Relaxed structures: CdZnO2

One point defect at a time was put into strained CdZnO2: O vacancy; Cd vacancy; Zn-on-Cd antisite. The perfect cell has 32 atoms. Its lattice was held, and the atoms relaxed.

CdZnO2 (P-4m2), under -2.4% of biaxial strain in the (001) plane (on the ordered crystal's own axes), relaxed in PBEsol (VASP):
{"group": "P-4m2", "cell": {"a": 3.285, "c": 5.083}, "sites": [["Cd", "1c", 0.5, 0.5, 0.5], ["O", "2g", 0, 0.5, 0.2163], ["Zn", "1a", 0, 0, 0]]}

A neutral O vacancy in CdZnO2 (P-4m2), under -2.4% of biaxial strain in the (001) plane (on the ordered crystal's own axes), 32-atom cell, relaxed in PBEsol (VASP):
{"group": "Fmm2", "cell": {"a": 13.14, "b": 13.14, "c": 10.166}, "sites": [["Cd", "8d", 0.1037, 0, 0.3554], ["Cd", "8d", 0.1281, 0, 0.8767], ["Cd", "16e", 0.1263, 0.2487, 0.3778], ["O", "4a", 0, 0, 0.7379], ["O", "8b", 0.25, 0.25, 0.233], ["O", "8c", 0, 0.2445, 0.7362], ["O", "8d", 0.2444, 0, 0.239], ["O", "16e", 0.1235, 0.1242, 0.0215], ["O", "16e", 0.1257, 0.1202, 0.5133], ["Zn", "8c", 0, 0.1207, 0.6218], ["Zn", "8c", 0, 0.1347, 0.1258], ["Zn", "16e", 0.2479, 0.1234, 0.6257]]}

A neutral Cd vacancy in CdZnO2 (P-4m2), under -2.4% of biaxial strain in the (001) plane (on the ordered crystal's own axes), 32-atom cell, spin-polarized, relaxed in PBEsol (VASP):
{"group": "I-42m", "cell": {"a": 9.291, "c": 10.166}, "sites": [["Cd", "2b", 0, 0, 0.5], ["Cd", "4c", 0, 0.5, 0], ["Cd", "8i", 0.2277, 0.2277, 0.9998], ["O", "8i", 0.1207, 0.1207, 0.1575], ["O", "8i", 0.1336, 0.1336, 0.6301], ["O", "16j", 0.1221, 0.372, 0.8581], ["Zn", "16j", 0.002, 0.2478, 0.7425]]}

A neutral Zn-on-Cd antisite in CdZnO2 (P-4m2), under -2.4% of biaxial strain in the (001) plane (on the ordered crystal's own axes), 32-atom cell, relaxed in PBEsol (VASP):
{"group": "I-42m", "cell": {"a": 9.291, "c": 10.166}, "sites": [["Cd", "2b", 0, 0, 0.5], ["Cd", "4c", 0, 0.5, 0], ["Cd", "8i", 0.2486, 0.2486, 0.0005], ["O", "8i", 0.1147, 0.1147, 0.1296], ["O", "8i", 0.1256, 0.1256, 0.6423], ["O", "16j", 0.1236, 0.3725, 0.3566], ["Zn", "2a", 0, 0, 0], ["Zn", "16j", 0.0002, 0.2469, 0.2458]]}
